Orthorhombic Na7GdIn4 from first principles

The starting structure is that of Na2In (C2221), with the Na on one of its sites replaced by Gd.

VASP relaxed the atoms and the lattice in PBE+U, with PBE PAW potentials (Na_pv, In_d, Gd), a 520 eV cutoff, Gaussian smearing of 0.1 eV, U = 6 eV on Gd f and 4×4×2 k-points along the computed cell's own vectors. The spins are collinear and spin–orbit coupling is left out, so no moment has an orbital part. An atom's moment is the part within a sphere round it, so the atoms' moments needn't add up to the cell's. In a test, a search of spin orders like the one below ended with antiparallel spins for three in four known antiferromagnets, and with parallel ones for seven in eight ferromagnets.

Computing times, on virtual CPUs of a shared Intel Xeon server
Method | k-points | Work | Runs | Total CPU time
PBE+U (VASP) | 4×4×2 | 1 cell of 24 atoms, relaxed | 7 | 44 h
A total includes any relaxation, mostly from another method's geometry, and further runs for band edges, spin states, other properties or references, whose cells and meshes can differ.

A machine-learned potential finds that the relaxed structure, once disturbed, distorts and gains about 1036 meV per atom or more. The PBE+U formation energy is against the pure elements, each relaxed by the same method, and has no fitted corrections. In a test on known compounds, such values lay typically 0.05 eV per atom from measured enthalpies, and over 0.18 in one case of ten. It doesn't show whether the crystal is stable against other compounds.

The crystal is orthorhombic (C2221). Its 24-atom cell in fractional coordinates:
a, b, c = 7.967, 7.967, 12.192 Å; α, β, γ = 90°, 90°, 111.13°
Na 0.5823 0.5823 0.5
Na 0.4177 0.4177 0
Na 0.4638 0.8891 0.6878
Na 0.5362 0.1109 0.1878
Na 0.8891 0.4638 0.3122
Na 0.1109 0.5362 0.8122
Na 0.3787 0.1362 0.4735
Na 0.6213 0.8638 0.9735
Na 0.1362 0.3787 0.5265
Na 0.8638 0.6213 0.0265
Na 0.7565 0.0198 0.4427
Na 0.2435 0.9802 0.9427
Na 0.0198 0.7565 0.5573
Na 0.9802 0.2435 0.0573
In 0.3149 0.7476 0.3733
In 0.6851 0.2524 0.8733
In 0.7476 0.3149 0.6267
In 0.2524 0.6851 0.1267
In 0.7202 0.6345 0.768
In 0.2798 0.3655 0.268
In 0.6345 0.7202 0.232
In 0.3655 0.2798 0.732
Gd 0.0629 0.9371 0.25
Gd 0.9371 0.0629 0.75

Spin moments in μB, in the same order of atoms:
PBE+U: 0.00 0.00 0.00 0.00 0.00 0.00 0.00 0.00 0.00 0.00 0.01 0.01 0.01 0.01 0.01 0.01 0.01 0.01 0.00 0.00 0.00 0.00 7.13 7.13

Net spin moment of the 24-atom cell: PBE+U gives 16.50 μB
Formation energy: PBE+U gives −0.091 eV/atom
Volume: PBE+U gives 30.08 Å³ per atom

In PBE+U the state given has parallel spins, and no gap or one of under 0.1 eV. Its spins started with sizes of 7 μB on Gd. The crystal was first relaxed from a start with parallel spins, and one other pattern of signs was then tried at that geometry. The first state is the one given. The other had antiparallel spins that cancel, and lay within 1 meV per atom of Gd of it, above or below. So small a difference leaves the true order open. The relaxation kept the symmetry of the atoms and their starting spins. Any distortions of under 0.02 Å were then averaged out.